Crystal record: Ir7Ni5 (Pmm2)

Ir7Ni5 was modelled from Co7Ni5 (Pmm2) by replacing Co by Ir.

PBEsol: plane-wave DFT (our DFT code), gave the structure
HSE06: hybrid DFT (our DFT code), at the PBEsol geometry
SevenNet-l3i5: machine-learned potential, relaxed for itself
HSE12s: hybrid DFT (our DFT code), at the PBEsol geometry

Computing times, on virtual CPUs of a shared AMD EPYC server
Method | k-points | One run
PBEsol (our DFT code) | 12×4×5 | 2.3 min on 1 CPU
r2SCAN (VASP) | 12×4×5 | not given
HSE06 (our DFT code) | 11×4×5 | 2.7 min on 8 CPUs
HSE12s (our DFT code) | 11×4×5 | 3.6 min on 8 CPUs
SevenNet-l3i5 | n/a | under 1 s on 1 CPU
PBEsol+DMFT (w2dynamics) | 14×6×4 | not given
One run is the wall time to compute the 12-atom cell from scratch, at fixed geometry with those k-points, plus any analysis of its bands, orbitals and charges, which differs between methods. DMFT's k-points and times are for primitive cells, which can have fewer atoms, and one run covers its bands and all the iterations of its loop.

The properties listed below are for a state with no moment on Ni. HSE06 tends to make a metal's bands too wide and its moments too large, so a GGA is often nearer to measurement. HSE12s tends to make a metal's bands too wide and its moments too large, so a GGA is often nearer to measurement. HSE12s is a refit of the screened hybrid HSE06, with more exact exchange of half the range. The density of states is a broadened average over interpolated bands, and can be 20% or more from the value at the Fermi level itself.

The crystal is orthorhombic (Pmm2). Its primitive cell in extended XYZ format, in Å:
12
Lattice="0 0 -2.6679 0 7.8947 0 7.2321 0 0" pbc="T T T"
Ir 7.079 0 0
Ir 3.636 0 0
Ir 5.509 3.947 -1.334
Ir 3.609 2.645 0
Ir 3.609 5.25 0
Ir 1.739 1.34 -1.334
Ir 1.739 6.555 -1.334
Ni 1.764 3.947 -1.334
Ni 7.223 2.636 0
Ni 7.223 5.258 0
Ni 5.397 1.357 -1.334
Ni 5.397 6.537 -1.334

In PBEsol it is unstable against its elements.

Property | Method and value
Formation energy (eV/atom) | PBEsol gives 0.048, SevenNet-l3i5 gives 0.047
Volume per atom (Å³) | PBEsol gives 12.69, SevenNet-l3i5 gives 13.37
Density of states within 0.4 eV of E_F (states/eV per atom) | PBEsol gives 1.41, HSE06 gives 0.87, HSE12s gives 0.77

It has no band gap in PBEsol, and the states at the Fermi level are mainly Ir d and Ni d. It has none in HSE06 or HSE12s either. Dynamical mean-field theory (PBEsol+DMFT in w2dynamics; U = 8.5 eV and J = 0.93 eV on Ni d) describes the paramagnet at 600 K. Such results depend on U and J. The paramagnet is a Fermi liquid. It has a mass enhancement of 1.3 and no large unscreened d moment.